SnGeSi8C10 (P1)

SnGeSi8C10 was modelled from SnSi4C5 (Cm; itself made from SiC by substitution) by replacing 50% of the Sn by Ge in an ordered pattern.

We optimised the atoms and lattice with plane-wave PBE in VASP. We then ran the hybrid HSE06 (VASP) on the result.

Computing times, on virtual CPUs of a shared server
Method | k-points | One run
PBE (VASP) | 4×4×3 | 5.3 min on 1 CPU
r2SCAN (VASP) | 4×4×3 | 2.4 min on 6 CPUs
HSE06 (VASP) | 2×2×2 | 4.8 min on 4 CPUs
One run is the wall time to compute the 20-atom cell from scratch, at fixed geometry with those k-points, plus any analysis of its bands, orbitals and charges, which differs between methods.

The formation energy's elemental references include diamond-cubic C.

Method | Band gap (eV) | Formation energy (eV/atom) | Volume per atom (Å³)
PBE | 1.33 | −0.068 | 11.16
HSE06 | 2.17 | n/a | n/a

In PBE the gap is nearly direct in this ordered cell; the valence edge is mainly C p; the conduction edge is mainly C s and Si p.

At 0 K, the machine-learned potential PET-MAD-S 1.6 finds no imaginary vibration in a supercell of 80 atoms. Its PBE energy of mixing from SnSi4C5 and GeSi4C5 in the Cm structure is +5 meV/atom.

The crystal is triclinic (P1). Its primitive cell in extended XYZ format, in Å:
20
Lattice="-5.2408 1.5791 0.0011 0.0008 6.3191 -0.0007 -1.428 -1.5792 -6.7403" pbc="T T T"
C -0.049 0.084 -0.165
C -0.069 3.077 -0.157
C -4.773 6.317 -2.718
C -4.779 3.162 -2.736
C -4.205 1.579 -5.382
C -4.072 4.739 -5.351
C -2.412 4.75 -1.32
C -2.437 1.568 -1.335
C -1.907 0.009 -3.964
C -1.97 3.151 -3.847
Si -1.441 4.748 -2.971
Si -1.437 1.571 -2.966
Si -4.298 1.593 -1.748
Si -4.296 4.726 -1.738
Si -3.766 0.008 -4.356
Si -3.784 3.151 -4.348
Si -1.91 6.335 -0.354
Si -1.938 3.143 -0.363
Ge -6.193 1.581 -5.749
Sn -6.181 4.74 -5.72